Tetragonal V2CrCo from first principles

The starting structure is a calculated one from the Alexandria database (agm001155275).

How was it computed?
Structure relaxed by r2SCAN in our DFT code. Also run on that structure: PBEsol+SOC (VASP). Relaxed separately: PBEsol (our DFT code) and the machine-learned potential PET-OMat-S.

Computing times, on virtual CPUs of a shared AMD EPYC server
Method | k-points | One run
r2SCAN (our DFT code) | 14×14×7 | 68 s on 1 CPU
r2SCAN (VASP) | 14×14×7 | not given
PBEsol (our DFT code) | 14×14×7 | 36 s on 1 CPU
PBEsol+SOC (VASP) | 14×14×7 | not given
r2SCAN (our DFT code, second run) | 14×14×7 | 50 s on 1 CPU
PET-OMat-S | n/a | under 1 s on 1 CPU
PBEsol+DMFT (w2dynamics) | 12×12×6 | not given
One run is the wall time to compute the 4-atom cell from scratch, at fixed geometry with those k-points, plus any analysis of its bands, orbitals and charges, which differs between methods. DMFT's k-points and times are for primitive cells, which can have fewer atoms, and one run covers its bands and all the iterations of its loop.

r2SCAN tends to overstate a metal's moments. The Fermi velocity is from interpolated bands, which at times puts it 10 to 20% too low. The density of states is a broadened average over interpolated bands, and can be 20% or more from the value at the Fermi level itself. The spins were started parallel, and another order may lie lower.

Where are the atoms?
The crystal is tetragonal (P4/mmm). Its primitive cell in extended XYZ format, in Å:
4
Lattice="2.9079 0 0 0 2.9079 0 0 0 5.7219" pbc="T T T"
V 0 0 1.413
V 0 0 4.308
Cr 1.454 1.454 0
Co 1.454 1.454 2.861

What does the calculation predict?
Property | Method and value
Formation energy (eV/atom) | PBEsol gives −0.131, PET-OMat-S gives −0.114
Spin moment per atom (μB) | PBEsol gives 0.20, PBEsol+SOC gives 0.22
Volume per atom (Å³) | PBEsol gives 11.70, PET-OMat-S gives 12.13
Bulk modulus (GPa) | PBEsol gives 234, PET-OMat-S gives 202
Density of states at E_F (states/eV per atom) | PBEsol gives 0.98, PBEsol+SOC gives 1.03
Shear modulus (GPa) | PBEsol gives 80, PET-OMat-S gives 70
Debye temperature from elasticity (K) | PBEsol gives 479, PET-OMat-S gives 450
Highest phonon at Γ (cm⁻¹) | PBEsol gives 336, PET-OMat-S gives 342
Mean Fermi velocity (10⁵ m/s) | PBEsol gives 2.3

The hybrid HSE06 in our DFT code has no result, as its electronic state failed the program's own checks. Dynamical mean-field theory (PBEsol+DMFT in w2dynamics; U = 7.3 eV and J = 0.88 eV on Co d; U = 4.5 eV and J = 0.7 eV on Cr d; U = 4.9 eV and J = 0.64 eV on V d) describes the paramagnet at 600 K. Such results depend on U and J. The paramagnet is a Fermi liquid. It has a mass enhancement of 1.5 and no large unscreened d moment.

What is known of its stability?
At 0 K, PBEsol finds no imaginary vibration at the zone centre.